Relaxed structures: SnSTe

In SnSTe, one Sn atom in 8 (3-fold site) was replaced by Ga, Hf or Pb. All runs used one cell of 24 atoms, in which the atoms and the lattice relaxed.

SnSTe (R3m), relaxed in r2SCAN:
{"group": "R3m", "cell": {"a": 7.902, "c": 19.151}, "sites": [["S", "3a", 0, 0, 0.6174], ["S", "9b", 0.1819, 0.3637, 0.9583], ["Sn", "3a", 0, 0, 0.3725], ["Sn", "9b", 0.0055, 0.5027, 0.8804], ["Te", "3a", 0, 0, 0.1159], ["Te", "9b", 0.1785, 0.357, 0.4594]]}

SnSTe (R3m), relaxed in PBEsol:
{"group": "R3m", "cell": {"a": 7.652, "c": 19.173}, "sites": [["S", "3a", 0, 0, 0.3794], ["S", "9b", 0.0177, 0.5088, 0.3739], ["Sn", "3a", 0, 0, 0.6276], ["Sn", "9b", 0.1695, 0.339, 0.4514], ["Te", "3a", 0, 0, 0.8901], ["Te", "9b", 0.0448, 0.5224, 0.8757]]}

Ga substituting for Sn (3-fold site) in SnSTe (R3m), 1 in 8, relaxed in r2SCAN:
{"group": "R3m", "cell": {"a": 7.794, "c": 38.331}, "sites": [["Ga", "3a", 0, 0, 0.1829], ["S", "3a", 0, 0, 0.3092], ["S", "3a", 0, 0, 0.8101], ["S", "9b", 0.0269, 0.5135, 0.3121], ["S", "9b", 0.0329, 0.5164, 0.8142], ["Sn", "3a", 0, 0, 0.6856], ["Sn", "9b", 0.1681, 0.3363, 0.273], ["Sn", "9b", 0.1702, 0.3404, 0.7754], ["Te", "3a", 0, 0, 0.0579], ["Te", "3a", 0, 0, 0.5571], ["Te", "9b", 0.018, 0.509, 0.561], ["Te", "9b", 0.026, 0.513, 0.0634]]}

Ga substituting for Sn (3-fold site) in SnSTe (R3m), 1 in 8, relaxed in PBEsol:
{"group": "R3m", "cell": {"a": 7.584, "c": 38.2}, "sites": [["Ga", "3a", 0, 0, 0.1834], ["S", "3a", 0, 0, 0.3103], ["S", "3a", 0, 0, 0.8116], ["S", "9b", 0.0154, 0.5077, 0.3125], ["S", "9b", 0.0232, 0.5116, 0.8155], ["Sn", "3a", 0, 0, 0.6856], ["Sn", "9b", 0.1684, 0.3368, 0.2734], ["Sn", "9b", 0.1705, 0.3409, 0.7761], ["Te", "3a", 0, 0, 0.0551], ["Te", "3a", 0, 0, 0.554], ["Te", "9b", 0.0329, 0.5165, 0.5598], ["Te", "9b", 0.0483, 0.5242, 0.0628]]}

Hf substituting for Sn (3-fold site) in SnSTe (R3m), 1 in 8, relaxed in r2SCAN:
{"group": "R3m", "cell": {"a": 7.893, "c": 38.45}, "sites": [["Hf", "3a", 0, 0, 0.1819], ["S", "3a", 0, 0, 0.3093], ["S", "3a", 0, 0, 0.8095], ["S", "9b", 0.0271, 0.5135, 0.8133], ["S", "9b", 0.0299, 0.5149, 0.313], ["Sn", "3a", 0, 0, 0.6858], ["Sn", "9b", 0.1671, 0.3342, 0.7734], ["Sn", "9b", 0.1685, 0.337, 0.2738], ["Te", "3a", 0, 0, 0.0594], ["Te", "3a", 0, 0, 0.5589], ["Te", "9b", 0.0152, 0.5076, 0.5624], ["Te", "9b", 0.0235, 0.5117, 0.0626]]}

Hf substituting for Sn (3-fold site) in SnSTe (R3m), 1 in 8, relaxed in PBEsol:
{"group": "R3m", "cell": {"a": 7.654, "c": 38.514}, "sites": [["Hf", "3a", 0, 0, 0.1813], ["S", "3a", 0, 0, 0.3108], ["S", "3a", 0, 0, 0.8115], ["S", "9b", 0.0157, 0.5079, 0.8144], ["S", "9b", 0.0184, 0.5092, 0.3134], ["Sn", "3a", 0, 0, 0.6857], ["Sn", "9b", 0.1675, 0.335, 0.7743], ["Sn", "9b", 0.1684, 0.3369, 0.2744], ["Te", "3a", 0, 0, 0.0563], ["Te", "3a", 0, 0, 0.557], ["Te", "9b", 0.0228, 0.5114, 0.5611], ["Te", "9b", 0.0423, 0.5211, 0.0614]]}

Pb substituting for Sn (3-fold site) in SnSTe (R3m), 1 in 8, relaxed in r2SCAN:
{"group": "R3m", "cell": {"a": 7.77, "c": 40.286}, "sites": [["Pb", "3a", 0, 0, 0.8169], ["S", "3a", 0, 0, 0.1948], ["S", "3a", 0, 0, 0.6901], ["S", "9b", 0.1743, 0.3486, 0.5266], ["S", "9b", 0.1801, 0.3602, 0.019], ["Sn", "3a", 0, 0, 0.3132], ["Sn", "9b", 0.0069, 0.5035, 0.5616], ["Sn", "9b", 0.0084, 0.5042, 0.0561], ["Te", "3a", 0, 0, 0.4398], ["Te", "3a", 0, 0, 0.9433], ["Te", "9b", 0.1789, 0.3579, 0.2718], ["Te", "9b", 0.2009, 0.4017, 0.7656]]}

Pb substituting for Sn (3-fold site) in SnSTe (R3m), 1 in 8, relaxed in PBEsol:
{"group": "R3m", "cell": {"a": 7.596, "c": 39.819}, "sites": [["Pb", "3a", 0, 0, 0.8154], ["S", "3a", 0, 0, 0.1929], ["S", "3a", 0, 0, 0.6884], ["S", "9b", 0.1696, 0.3392, 0.525], ["S", "9b", 0.1747, 0.3495, 0.0191], ["Sn", "3a", 0, 0, 0.3138], ["Sn", "9b", 0.0064, 0.5032, 0.0563], ["Sn", "9b", 0.0072, 0.5036, 0.5603], ["Te", "3a", 0, 0, 0.4422], ["Te", "3a", 0, 0, 0.9455], ["Te", "9b", 0.1897, 0.3793, 0.2725], ["Te", "9b", 0.2001, 0.4002, 0.7673]]}
